Relaxed structures: InGa7PSb7

In InGa7PSb7, one Ga atom in 14 (site 6 of 7) was replaced by Al, Si or Sn. All runs used one cell of 32 atoms, in which the atoms and the lattice relaxed.

InGa7PSb7 (Cm), relaxed in PBEsol:
{"group": "Cm", "cell": {"a": 28.12, "b": 4.302, "c": 7.459, "beta": 95.23}, "sites": [["Ga", "2a", 0.0035, 0, 0.0229], ["Ga", "2a", 0.1192, 0, 0.3659], ["Ga", "2a", 0.1261, 0.5, 0.8775], ["Ga", "2a", 0.2479, 0, 0.7442], ["Ga", "2a", 0.2495, 0.5, 0.2549], ["Ga", "2a", 0.3726, 0, 0.1217], ["Ga", "2a", 0.377, 0.5, 0.6313], ["In", "2a", 0.0048, 0.5, 0.482], ["P", "2a", 0.0343, 0, 0.3322], ["Sb", "2a", 0.0325, 0.5, 0.8566], ["Sb", "2a", 0.1536, 0, 0.7101], ["Sb", "2a", 0.1551, 0.5, 0.2219], ["Sb", "2a", 0.2784, 0, 0.0899], ["Sb", "2a", 0.2824, 0.5, 0.5973], ["Sb", "2a", 0.4047, 0, 0.4644], ["Sb", "2a", 0.4082, 0.5, 0.9771]]}

InGa7PSb7 (Cm), relaxed in r2SCAN+rVV10:
{"group": "Cm", "cell": {"a": 28.093, "b": 4.299, "c": 7.447, "beta": 95.23}, "sites": [["Ga", "2a", 0.0034, 0, 0.0225], ["Ga", "2a", 0.1194, 0, 0.366], ["Ga", "2a", 0.1262, 0.5, 0.8775], ["Ga", "2a", 0.2479, 0, 0.7443], ["Ga", "2a", 0.2496, 0.5, 0.2546], ["Ga", "2a", 0.3726, 0, 0.1215], ["Ga", "2a", 0.3769, 0.5, 0.631], ["In", "2a", 0.0047, 0.5, 0.482], ["P", "2a", 0.0344, 0, 0.3318], ["Sb", "2a", 0.0326, 0.5, 0.8569], ["Sb", "2a", 0.1536, 0, 0.7107], ["Sb", "2a", 0.1552, 0.5, 0.222], ["Sb", "2a", 0.2785, 0, 0.0902], ["Sb", "2a", 0.2822, 0.5, 0.5975], ["Sb", "2a", 0.4046, 0, 0.4645], ["Sb", "2a", 0.4081, 0.5, 0.977]]}

InGa7PSb7 (started in Cm), relaxed in PBE0:
32
Lattice="-0.6685 -4.3131 7.4404 0.6675 -4.3154 -7.4418 14.1314 2.1589 -0.02" pbc="T T T"
Ga 0.748 -4.315 -7.278
Ga 7.546 -2.157 -5.56
P 1.414 -4.315 -4.97
Ga 3.795 -4.314 -4.721
Sb 11.8 -4.313 -4
Sb 8.243 -2.157 -3.011
Ga 10.893 -2.156 -2.766
Sb 4.54 -4.314 -2.157
Ga 7.18 -4.314 -1.91
Sb 1.02 -6.471 -1.07
Sb 1.021 -2.157 -1.069
Ga 3.645 -6.471 -0.919
Ga 3.645 -2.157 -0.918
Sb 11.548 -6.47 -0.192
Sb 11.549 -2.156 -0.191
Ga 0.08 -4.314 0.163
Sb 7.816 -4.313 0.663
Sb 7.816 0.001 0.663
Ga 10.454 -4.313 0.891
Ga 10.454 0.001 0.892
Sb 4.232 -6.47 1.644
Sb 4.232 -2.156 1.645
Ga 6.878 -2.156 1.881
P 0.746 -4.314 2.471
Ga 3.127 -4.313 2.72
Sb 11.132 -4.312 3.441
In -0.191 -6.471 3.587
In -0.19 -2.157 3.588
Sb 7.575 -2.155 4.43
Ga 10.225 -2.155 4.675
Sb 3.872 -4.313 5.284
Ga 6.512 -4.312 5.531

InGa7PSb7 (started in Cm), relaxed in HSE06:
32
Lattice="-0.669 -4.3195 7.4498 0.6681 -4.3211 -7.4509 14.1438 2.1617 -0.02" pbc="T T T"
Ga 0.749 -4.321 -7.287
Ga 7.553 -2.16 -5.568
P 1.416 -4.321 -4.976
Ga 3.798 -4.32 -4.727
Sb 11.81 -4.32 -4.004
Sb 8.25 -2.16 -3.015
Ga 10.902 -2.159 -2.769
Sb 4.544 -4.32 -2.159
Ga 7.187 -4.32 -1.912
Sb 1.021 -6.48 -1.071
Sb 1.021 -2.16 -1.07
Ga 3.648 -6.48 -0.92
Ga 3.648 -2.16 -0.92
Sb 11.558 -6.479 -0.192
Sb 11.559 -2.159 -0.191
Ga 0.08 -4.32 0.164
Sb 7.823 -4.319 0.664
Sb 7.823 0.001 0.664
Ga 10.464 -4.319 0.893
Ga 10.464 0.001 0.894
Sb 4.235 -6.48 1.646
Sb 4.236 -2.159 1.647
Ga 6.884 -2.159 1.883
P 0.747 -4.32 2.474
Ga 3.13 -4.32 2.724
Sb 11.141 -4.319 3.446
In -0.191 -6.48 3.592
In -0.19 -2.16 3.592
Sb 7.581 -2.159 4.436
Ga 10.234 -2.159 4.681
Sb 3.875 -4.319 5.291
Ga 6.518 -4.319 5.538

Al substituting for Ga (site 6 of 7) in InGa7PSb7 (Cm), 1 in 14, relaxed in r2SCAN:
32
Lattice="-0.6686 -4.3216 7.4524 0.6686 -4.3213 -7.4522 14.1186 2.1608 -0.0227" pbc="T T T"
Ga 0.745 -4.321 -7.286
Ga 7.543 -2.16 -5.566
P 1.418 -4.322 -4.984
Ga 3.791 -4.322 -4.736
Sb 11.783 -4.322 -4.006
Sb 8.24 -2.155 -3.016
Ga 10.889 -2.157 -2.772
Sb 4.521 -4.321 -2.167
Al 7.173 -4.321 -1.909
Sb 1.015 -6.484 -1.066
Sb 1.016 -2.159 -1.065
Ga 3.638 -6.483 -0.921
Ga 3.639 -2.16 -0.921
Sb 11.535 -6.482 -0.192
Sb 11.538 -2.161 -0.192
Ga 0.083 -4.322 0.167
Sb 7.809 -4.321 0.674
Sb 7.807 0 0.663
Ga 10.447 -4.321 0.896
Ga 10.445 -0.001 0.892
Sb 4.229 -6.482 1.643
Sb 4.23 -2.161 1.643
Ga 6.875 -2.161 1.886
P 0.753 -4.321 2.471
Ga 3.128 -4.321 2.722
Sb 11.125 -4.322 3.446
In -0.182 -6.482 3.592
In -0.19 -2.161 3.592
Sb 7.571 -2.167 4.436
Ga 10.219 -2.165 4.68
Sb 3.866 -4.321 5.291
Ga 6.507 -4.322 5.539

Al substituting for Ga (site 6 of 7) in InGa7PSb7 (Cm), 1 in 14, relaxed in PBEsol:
32
Lattice="-0.6652 -4.3062 7.4251 0.6651 -4.3055 -7.4247 14.0563 2.1531 -0.0217" pbc="T T T"
Ga 0.741 -4.305 -7.256
Ga 7.512 -2.153 -5.54
P 1.405 -4.307 -4.961
Ga 3.77 -4.306 -4.723
Sb 11.731 -4.306 -3.994
Sb 8.212 -2.145 -3.001
Ga 10.851 -2.149 -2.757
Sb 4.496 -4.305 -2.165
Al 7.139 -4.305 -1.906
Sb 1.008 -6.461 -1.063
Sb 1.009 -2.151 -1.062
Ga 3.625 -6.459 -0.918
Ga 3.626 -2.151 -0.917
Sb 11.485 -6.459 -0.188
Sb 11.49 -2.153 -0.187
Ga 0.083 -4.306 0.169
Sb 7.767 -4.305 0.671
Sb 7.766 0 0.659
Ga 10.396 -4.305 0.889
Ga 10.394 -0.001 0.886
Sb 4.211 -6.459 1.64
Sb 4.213 -2.154 1.64
Ga 6.847 -2.152 1.885
P 0.745 -4.305 2.467
Ga 3.111 -4.306 2.71
Sb 11.079 -4.306 3.43
In -0.18 -6.458 3.579
In -0.189 -2.153 3.579
Sb 7.546 -2.16 4.423
Ga 10.185 -2.158 4.667
Sb 3.846 -4.306 5.267
Ga 6.477 -4.306 5.515

Al substituting for Ga (site 6 of 7) in InGa7PSb7 (Cm), 1 in 14, relaxed in r2SCAN+rVV10:
32
Lattice="-0.6658 -4.3028 7.4202 0.6657 -4.3025 -7.42 14.0558 2.1514 -0.0229" pbc="T T T"
Ga 0.74 -4.302 -7.254
Ga 7.512 -2.151 -5.539
P 1.41 -4.304 -4.962
Ga 3.773 -4.303 -4.718
Sb 11.731 -4.303 -3.991
Sb 8.209 -2.144 -3.001
Ga 10.846 -2.147 -2.758
Sb 4.497 -4.302 -2.161
Al 7.139 -4.302 -1.904
Sb 1.008 -6.456 -1.062
Sb 1.01 -2.149 -1.061
Ga 3.623 -6.455 -0.917
Ga 3.623 -2.15 -0.916
Sb 11.484 -6.454 -0.19
Sb 11.488 -2.151 -0.189
Ga 0.081 -4.303 0.167
Sb 7.771 -4.302 0.671
Sb 7.769 0 0.658
Ga 10.397 -4.302 0.89
Ga 10.394 -0.001 0.886
Sb 4.213 -6.454 1.638
Sb 4.214 -2.152 1.638
Ga 6.846 -2.151 1.881
P 0.749 -4.302 2.46
Ga 3.114 -4.302 2.709
Sb 11.077 -4.303 3.429
In -0.18 -6.454 3.577
In -0.189 -2.152 3.576
Sb 7.542 -2.158 4.419
Ga 10.179 -2.156 4.662
Sb 3.847 -4.303 5.266
Ga 6.476 -4.303 5.512

Al substituting for Ga (site 6 of 7) in InGa7PSb7 (Cm), 1 in 14, relaxed in PBE0:
32
Lattice="-0.6688 -4.3147 7.4435 0.6678 -4.3169 -7.4448 14.1367 2.1595 -0.0202" pbc="T T T"
Ga 0.743 -4.317 -7.282
Ga 7.549 -2.158 -5.56
P 1.413 -4.317 -4.975
Ga 3.792 -4.317 -4.729
Sb 11.805 -4.315 -4.001
Sb 8.251 -2.153 -3.013
Ga 10.902 -2.154 -2.768
Sb 4.531 -4.315 -2.164
Al 7.181 -4.315 -1.908
Sb 1.018 -6.475 -1.07
Sb 1.019 -2.156 -1.068
Ga 3.642 -6.474 -0.921
Ga 3.643 -2.157 -0.919
Sb 11.549 -6.473 -0.192
Sb 11.553 -2.156 -0.191
Ga 0.08 -4.316 0.163
Sb 7.82 -4.314 0.672
Sb 7.819 0.001 0.664
Ga 10.46 -4.314 0.895
Ga 10.458 0.001 0.893
Sb 4.233 -6.472 1.643
Sb 4.234 -2.158 1.644
Ga 6.881 -2.157 1.884
P 0.748 -4.315 2.471
Ga 3.129 -4.315 2.721
Sb 11.144 -4.314 3.443
In -0.185 -6.473 3.589
In -0.19 -2.158 3.589
Sb 7.582 -2.161 4.431
Ga 10.233 -2.159 4.675
Sb 3.874 -4.314 5.286
Ga 6.516 -4.314 5.533

Al substituting for Ga (site 6 of 7) in InGa7PSb7 (Cm), 1 in 14, relaxed in HSE06:
32
Lattice="-0.6694 -4.3207 7.4529 0.6685 -4.3222 -7.4539 14.1488 2.1621 -0.0204" pbc="T T T"
Ga 0.745 -4.322 -7.29
Ga 7.556 -2.161 -5.567
P 1.414 -4.323 -4.98
Ga 3.796 -4.322 -4.734
Sb 11.814 -4.321 -4.006
Sb 8.257 -2.156 -3.016
Ga 10.91 -2.157 -2.772
Sb 4.536 -4.321 -2.166
Al 7.188 -4.321 -1.91
Sb 1.019 -6.484 -1.071
Sb 1.02 -2.159 -1.07
Ga 3.645 -6.482 -0.922
Ga 3.646 -2.16 -0.921
Sb 11.56 -6.481 -0.193
Sb 11.563 -2.16 -0.192
Ga 0.08 -4.322 0.164
Sb 7.827 -4.32 0.672
Sb 7.826 0.001 0.665
Ga 10.469 -4.32 0.897
Ga 10.468 0.001 0.895
Sb 4.237 -6.481 1.645
Sb 4.238 -2.161 1.646
Ga 6.887 -2.16 1.886
P 0.749 -4.321 2.475
Ga 3.132 -4.321 2.724
Sb 11.153 -4.32 3.447
In -0.186 -6.482 3.594
In -0.191 -2.161 3.594
Sb 7.588 -2.163 4.437
Ga 10.241 -2.162 4.681
Sb 3.877 -4.32 5.292
Ga 6.522 -4.32 5.54

Si substituting for Ga (site 6 of 7) in InGa7PSb7 (Cm), 1 in 14, relaxed in r2SCAN:
32
Lattice="-0.6712 -4.3469 7.474 0.6718 -4.3463 -7.4736 14.0748 2.1725 -0.0323" pbc="T T T"
Ga 0.81 -4.345 -7.305
Ga 7.496 -2.203 -5.608
P 1.42 -4.342 -4.983
Ga 3.796 -4.343 -4.75
Sb 11.763 -4.346 -4.027
Sb 8.192 -2.178 -3.023
Ga 10.867 -2.194 -2.776
Sb 4.559 -4.346 -2.153
Si 7.175 -4.347 -1.922
Sb 1.018 -6.507 -1.079
Sb 1.008 -2.186 -1.084
Ga 3.642 -6.529 -0.916
Ga 3.635 -2.164 -0.92
Sb 11.533 -6.523 -0.197
Sb 11.511 -2.171 -0.199
Ga 0.101 -4.348 0.168
Sb 7.772 -4.348 0.651
Sb 7.801 0.001 0.659
Ga 10.437 -4.351 0.863
Ga 10.441 0.003 0.887
Sb 4.194 -6.515 1.653
Sb 4.185 -2.179 1.652
Ga 6.821 -2.143 1.864
P 0.723 -4.352 2.477
Ga 3.091 -4.351 2.73
Sb 11.029 -4.349 3.446
In -0.204 -6.521 3.593
In -0.16 -2.173 3.597
Sb 7.522 -2.169 4.451
Ga 10.2 -2.155 4.7
Sb 3.823 -4.347 5.301
Ga 6.445 -4.347 5.575

Si substituting for Ga (site 6 of 7) in InGa7PSb7 (Cm), 1 in 14, relaxed in PBEsol:
32
Lattice="-0.6687 -4.3317 7.4465 0.6693 -4.3309 -7.446 14.0092 2.1647 -0.0333" pbc="T T T"
Ga 0.813 -4.33 -7.277
Ga 7.465 -2.196 -5.584
P 1.406 -4.326 -4.959
Ga 3.775 -4.328 -4.732
Sb 11.71 -4.331 -4.017
Sb 8.162 -2.17 -3.01
Ga 10.825 -2.188 -2.763
Sb 4.535 -4.331 -2.15
Si 7.142 -4.331 -1.917
Sb 1.012 -6.483 -1.077
Sb 1.001 -2.179 -1.083
Ga 3.632 -6.505 -0.912
Ga 3.623 -2.158 -0.917
Sb 11.487 -6.5 -0.193
Sb 11.46 -2.164 -0.196
Ga 0.102 -4.333 0.168
Sb 7.73 -4.332 0.647
Sb 7.761 0.001 0.652
Ga 10.384 -4.336 0.853
Ga 10.391 0.004 0.878
Sb 4.163 -2.172 1.649
Sb 4.173 -6.492 1.651
Ga 6.792 -2.135 1.86
P 0.71 -4.338 2.472
Ga 3.071 -4.336 2.717
Sb 10.97 -4.334 3.429
In -0.21 -6.499 3.578
In -0.16 -2.166 3.583
Sb 7.495 -2.161 4.436
Ga 10.162 -2.146 4.686
Sb 3.799 -4.332 5.275
Ga 6.412 -4.332 5.55

Si substituting for Ga (site 6 of 7) in InGa7PSb7 (Cm), 1 in 14, relaxed in r2SCAN+rVV10:
32
Lattice="-0.6677 -4.3284 7.4411 0.6683 -4.3278 -7.4407 14.0068 2.1631 -0.0316" pbc="T T T"
Ga 0.806 -4.327 -7.273
Ga 7.463 -2.193 -5.58
P 1.411 -4.323 -4.959
Ga 3.777 -4.325 -4.728
Sb 11.706 -4.328 -4.011
Sb 8.157 -2.167 -3.008
Ga 10.818 -2.185 -2.762
Sb 4.535 -4.328 -2.146
Si 7.141 -4.328 -1.916
Sb 1.011 -6.479 -1.074
Sb 1.002 -2.177 -1.081
Ga 3.627 -6.5 -0.911
Ga 3.62 -2.156 -0.915
Sb 11.48 -6.495 -0.194
Sb 11.455 -2.162 -0.196
Ga 0.099 -4.329 0.167
Sb 7.731 -4.329 0.648
Sb 7.76 0.001 0.654
Ga 10.382 -4.333 0.857
Ga 10.388 0.003 0.881
Sb 4.175 -6.488 1.649
Sb 4.166 -2.169 1.647
Ga 6.791 -2.135 1.859
P 0.718 -4.334 2.467
Ga 3.076 -4.332 2.717
Sb 10.973 -4.33 3.43
In -0.205 -6.493 3.576
In -0.159 -2.164 3.581
Sb 7.491 -2.162 4.432
Ga 10.156 -2.145 4.682
Sb 3.801 -4.328 5.276
Ga 6.412 -4.329 5.547

Si substituting for Ga (site 6 of 7) in InGa7PSb7 (Cm), 1 in 14, relaxed in HSE06:
32
Lattice="-0.669 -4.3169 7.4704 0.6679 -4.337 -7.4822 14.152 2.1653 -0.0166" pbc="T T T"
Ga 0.792 -4.337 -7.315
Ga 7.529 -2.193 -5.603
P 1.421 -4.329 -4.989
Ga 3.804 -4.329 -4.755
Sb 11.831 -4.331 -4.026
Sb 8.234 -2.182 -3.024
Ga 10.912 -2.188 -2.771
Sb 4.594 -4.324 -2.165
Si 7.208 -4.34 -1.905
Sb 1.027 -6.479 -1.093
Sb 1.022 -2.173 -1.091
Ga 3.655 -6.494 -0.927
Ga 3.651 -2.156 -0.921
Sb 11.592 -6.49 -0.2
Sb 11.575 -2.16 -0.193
Ga 0.094 -4.327 0.16
Sb 7.823 -4.316 0.663
Sb 7.843 0.004 0.665
Ga 10.487 -4.328 0.877
Ga 10.489 0.006 0.898
Sb 4.223 -6.48 1.644
Sb 4.217 -2.164 1.651
Ga 6.855 -2.136 1.874
P 0.73 -4.33 2.477
Ga 3.106 -4.325 2.728
Sb 11.109 -4.324 3.454
In -0.207 -6.491 3.592
In -0.168 -2.16 3.599
Sb 7.574 -2.147 4.442
Ga 10.25 -2.142 4.706
Sb 3.861 -4.316 5.297
Ga 6.49 -4.319 5.574

Sn substituting for Ga (site 6 of 7) in InGa7PSb7 (Cm), 1 in 14, relaxed in r2SCAN:
32
Lattice="-0.6808 -4.3714 7.5151 0.6808 -4.371 -7.5148 14.1613 2.1857 -0.0422" pbc="T T T"
Ga 0.759 -4.372 -7.348
Ga 7.542 -2.213 -5.646
P 1.413 -4.375 -5.036
Ga 3.787 -4.373 -4.81
Sb 11.836 -4.371 -4.057
Sb 8.326 -2.06 -3.112
Ga 10.993 -2.179 -2.809
Sb 4.384 -4.371 -2.183
Sn 7.207 -4.37 -1.952
Sb 0.985 -6.562 -1.077
Sb 0.991 -2.18 -1.076
Ga 3.612 -6.59 -0.914
Ga 3.617 -2.152 -0.913
Sb 11.566 -6.562 -0.204
Sb 11.581 -2.18 -0.204
Ga 0.1 -4.371 0.17
Sb 7.848 -0.001 0.664
Sb 7.866 -4.37 0.789
Ga 10.533 -4.369 0.898
Ga 10.5 -0.002 0.889
Sb 4.214 -6.554 1.66
Sb 4.217 -2.189 1.659
Ga 6.861 -2.157 1.868
P 0.746 -4.368 2.486
Ga 3.12 -4.37 2.739
Sb 11.194 -4.372 3.463
In -0.141 -6.556 3.614
In -0.17 -2.187 3.615
Sb 7.641 -2.31 4.402
Ga 10.308 -2.193 4.704
Sb 3.841 -4.371 5.328
Ga 6.478 -4.372 5.608

Sn substituting for Ga (site 6 of 7) in InGa7PSb7 (Cm), 1 in 14, relaxed in PBEsol:
32
Lattice="-0.678 -4.3561 7.485 0.6778 -4.3556 -7.4847 14.0933 2.1782 -0.0428" pbc="T T T"
Ga 0.757 -4.356 -7.318
Ga 7.508 -2.207 -5.621
P 1.4 -4.359 -5.012
Ga 3.767 -4.358 -4.791
Sb 11.781 -4.356 -4.045
Sb 8.297 -2.049 -3.099
Ga 10.953 -2.173 -2.794
Sb 4.354 -4.355 -2.176
Sn 7.169 -4.355 -1.952
Sb 0.978 -6.538 -1.076
Sb 0.983 -2.173 -1.075
Ga 3.601 -6.568 -0.909
Ga 3.603 -2.143 -0.908
Sb 11.513 -6.538 -0.201
Sb 11.529 -2.173 -0.2
Ga 0.101 -4.355 0.17
Sb 7.808 0 0.659
Sb 7.822 -4.354 0.784
Ga 10.477 -4.353 0.888
Ga 10.448 -0.002 0.88
Sb 4.192 -6.53 1.658
Sb 4.195 -2.182 1.658
Ga 6.829 -2.147 1.864
P 0.734 -4.352 2.481
Ga 3.1 -4.355 2.726
Sb 11.137 -4.356 3.446
In -0.143 -6.533 3.597
In -0.169 -2.179 3.599
Sb 7.616 -2.306 4.385
Ga 10.27 -2.184 4.689
Sb 3.818 -4.356 5.301
Ga 6.444 -4.356 5.584

Sn substituting for Ga (site 6 of 7) in InGa7PSb7 (Cm), 1 in 14, relaxed in r2SCAN+rVV10:
32
Lattice="-0.6776 -4.3516 7.4805 0.6773 -4.3518 -7.4806 14.0939 2.1763 -0.0417" pbc="T T T"
Ga 0.752 -4.353 -7.315
Ga 7.507 -2.203 -5.618
P 1.405 -4.356 -5.013
Ga 3.769 -4.354 -4.787
Sb 11.779 -4.352 -4.04
Sb 8.293 -2.047 -3.097
Ga 10.948 -2.168 -2.795
Sb 4.359 -4.352 -2.173
Sn 7.172 -4.352 -1.949
Sb 0.976 -6.533 -1.073
Sb 0.984 -2.171 -1.072
Ga 3.596 -6.561 -0.908
Ga 3.601 -2.143 -0.907
Sb 11.51 -6.531 -0.203
Sb 11.526 -2.17 -0.201
Ga 0.098 -4.351 0.169
Sb 7.809 0 0.66
Sb 7.824 -4.35 0.784
Ga 10.477 -4.349 0.891
Ga 10.447 -0.002 0.882
Sb 4.195 -6.524 1.655
Sb 4.198 -2.179 1.655
Ga 6.829 -2.147 1.862
P 0.741 -4.347 2.475
Ga 3.105 -4.349 2.725
Sb 11.143 -4.351 3.445
In -0.137 -6.526 3.596
In -0.169 -2.177 3.598
Sb 7.611 -2.305 4.382
Ga 10.265 -2.184 4.684
Sb 3.82 -4.351 5.301
Ga 6.444 -4.352 5.581

Sn substituting for Ga (site 6 of 7) in InGa7PSb7 (Cm), 1 in 14, relaxed in HSE06:
32
Lattice="-0.6721 -4.3408 7.5092 0.6736 -4.3603 -7.5204 14.2506 2.1728 -0.0162" pbc="T T T"
Ga 0.739 -4.362 -7.354
Ga 7.575 -2.212 -5.631
P 1.414 -4.361 -5.039
Ga 3.795 -4.359 -4.81
Sb 11.916 -4.359 -4.048
Sb 8.378 -2.067 -3.103
Ga 11.048 -2.178 -2.793
Sb 4.423 -4.349 -2.19
Sn 7.246 -4.365 -1.926
Sb 0.997 -6.532 -1.091
Sb 1.007 -2.168 -1.082
Ga 3.627 -6.556 -0.922
Ga 3.633 -2.143 -0.913
Sb 11.641 -6.53 -0.2
Sb 11.659 -2.171 -0.191
Ga 0.095 -4.35 0.165
Sb 7.905 0.004 0.672
Sb 7.931 -4.343 0.809
Ga 10.599 -4.349 0.917
Ga 10.561 -0.003 0.908
Sb 4.247 -6.519 1.651
Sb 4.25 -2.176 1.659
Ga 6.899 -2.141 1.879
P 0.757 -4.346 2.488
Ga 3.138 -4.347 2.742
Sb 11.285 -4.35 3.477
In -0.144 -6.525 3.614
In -0.174 -2.175 3.617
Sb 7.706 -2.29 4.401
Ga 10.372 -2.182 4.716
Sb 3.887 -4.34 5.326
Ga 6.533 -4.347 5.61
